Relaxed structures: Rb3BrI2

Films of Rb3BrI2 with (110) faces were cut to different thicknesses. Each has the bulk's composition, and bare surfaces. The in-plane lattice was held at the bulk's, and all atoms relaxed.

The (110) surface of Rb3BrI2 (P4/mmm), 6.0 Å film, relaxed in PBEsol (VASP):
12
Lattice="6.0335 0 0 0 12.8071 0 0 0 16.0167" pbc="T T F"
I 0 4.223 6.406
I 0 8.584 6.406
Br 0 0 6.633
Rb 3.017 2.026 6.647
Rb 3.017 6.404 6.587
Rb 3.017 10.781 6.647
Br 3.017 0 9.383
Rb 0 2.026 9.37
Rb 0 6.404 9.429
Rb 0 10.781 9.37
I 3.017 4.223 9.611
I 3.017 8.584 9.611

The (110) surface of Rb3BrI2 (P4/mmm), 9.1 Å film, relaxed in PBEsol (VASP):
18
Lattice="6.0335 0 0 0 12.8071 0 0 0 19.0334" pbc="T T F"
I 0 4.208 6.385
I 0 8.599 6.385
Rb 3.017 6.404 6.458
Br 0 0 6.716
Rb 3.017 2.01 6.655
Rb 3.017 10.797 6.655
Br 3.017 0 9.517
Rb 0 2.024 9.517
I 3.017 4.254 9.517
Rb 0 6.404 9.517
I 3.017 8.553 9.517
Rb 0 10.783 9.517
Br 0 0 12.317
Rb 3.017 2.01 12.379
Rb 3.017 10.797 12.379
I 0 4.208 12.648
Rb 3.017 6.404 12.575
I 0 8.599 12.648

The (110) surface of Rb3BrI2 (P4/mmm), 12.1 Å film, relaxed in PBEsol (VASP):
24
Lattice="6.0335 0 0 0 12.8071 0 0 0 22.0502" pbc="T T F"
I 0 4.196 6.359
Rb 3.017 6.404 6.437
I 0 8.611 6.359
Br 0 0 6.748
Rb 3.017 2.006 6.675
Rb 3.017 10.801 6.675
Rb 0 6.404 9.415
Rb 0 2.017 9.526
I 3.017 4.246 9.504
I 3.017 8.561 9.504
Rb 0 10.79 9.526
Br 3.017 0 9.572
Br 0 0 12.478
Rb 3.017 2.017 12.524
I 0 4.246 12.546
I 0 8.561 12.546
Rb 3.017 10.79 12.524
Rb 3.017 6.404 12.635
Br 3.017 0 15.302
Rb 0 2.006 15.375
Rb 0 10.801 15.375
Rb 0 6.404 15.613
I 3.017 4.196 15.691
I 3.017 8.611 15.691
